Relaxed structures: Cd5HgS3Se3

Biaxial strain was applied to Cd5HgS3Se3 in the (001) plane. Positive strain is tensile. Indices refer to the conventional cell of the ordered crystal (Cm). The atoms and the rest of the lattice relaxed, so that the only stress is the imposed one.

Cd5HgS3Se3 (Cm), +1% biaxial strain in the (001) plane, relaxed in PBEsol (VASP):
{"group": "Cm", "cell": {"a": 15.744, "b": 4.268, "c": 9.934, "beta": 105.57}, "sites": [["Cd", "2a", 0.1167, 0.5, 0.7152], ["Cd", "2a", 0.2218, 0, 0.4421], ["Cd", "2a", 0.2791, 0, 0.0669], ["Cd", "2a", 0.3853, 0.5, 0.7701], ["Cd", "2a", 0.4415, 0.5, 0.3807], ["Hg", "2a", 0.0553, 0.5, 0.1191], ["S", "2a", 0.0694, 0, 0.268], ["S", "2a", 0.2369, 0.5, 0.588], ["S", "2a", 0.3491, 0, 0.3264], ["Se", "2a", 0.0164, 0, 0.651], ["Se", "2a", 0.182, 0.5, 0.9892], ["Se", "2a", 0.4006, 0, 0.9294]]}

Cd5HgS3Se3 (Cm), +2% biaxial strain in the (001) plane, relaxed in PBEsol (VASP):
{"group": "Cm", "cell": {"a": 15.9, "b": 4.311, "c": 9.814, "beta": 105.78}, "sites": [["Cd", "2a", 0.1165, 0.5, 0.7145], ["Cd", "2a", 0.2213, 0, 0.4407], ["Cd", "2a", 0.2792, 0, 0.0666], ["Cd", "2a", 0.3848, 0.5, 0.7687], ["Cd", "2a", 0.4414, 0.5, 0.3806], ["Hg", "2a", 0.0549, 0.5, 0.1179], ["S", "2a", 0.0687, 0, 0.2668], ["S", "2a", 0.2361, 0.5, 0.5865], ["S", "2a", 0.3503, 0, 0.3294], ["Se", "2a", 0.0176, 0, 0.6542], ["Se", "2a", 0.1833, 0.5, 0.9921], ["Se", "2a", 0.4, 0, 0.928]]}

Cd5HgS3Se3 (Cm), +3% biaxial strain in the (001) plane, relaxed in PBEsol (VASP):
{"group": "Cm", "cell": {"a": 16.056, "b": 4.353, "c": 9.691, "beta": 105.98}, "sites": [["Cd", "2a", 0.1164, 0.5, 0.714], ["Cd", "2a", 0.2208, 0, 0.4391], ["Cd", "2a", 0.2792, 0, 0.0663], ["Cd", "2a", 0.3842, 0.5, 0.7671], ["Cd", "2a", 0.4415, 0.5, 0.3806], ["Hg", "2a", 0.0544, 0.5, 0.1166], ["S", "2a", 0.0679, 0, 0.2654], ["S", "2a", 0.2352, 0.5, 0.5847], ["S", "2a", 0.3516, 0, 0.3326], ["Se", "2a", 0.0189, 0, 0.6576], ["Se", "2a", 0.1845, 0.5, 0.9953], ["Se", "2a", 0.3993, 0, 0.9266]]}

Cd5HgS3Se3 (Cm), +3% biaxial strain in the (001) plane, other dimensions held, relaxed in PBEsol (VASP):
{"group": "Cm", "cell": {"a": 16.056, "b": 4.353, "c": 10.073, "beta": 105.81}, "sites": [["Cd", "2a", 0.1162, 0.5, 0.7151], ["Cd", "2a", 0.2219, 0, 0.4419], ["Cd", "2a", 0.2792, 0, 0.0661], ["Cd", "2a", 0.3852, 0.5, 0.7703], ["Cd", "2a", 0.4417, 0.5, 0.3811], ["Hg", "2a", 0.0556, 0.5, 0.1188], ["S", "2a", 0.0692, 0, 0.2676], ["S", "2a", 0.2364, 0.5, 0.5883], ["S", "2a", 0.3491, 0, 0.326], ["Se", "2a", 0.0164, 0, 0.6516], ["Se", "2a", 0.1824, 0.5, 0.99], ["Se", "2a", 0.4007, 0, 0.9292]]}
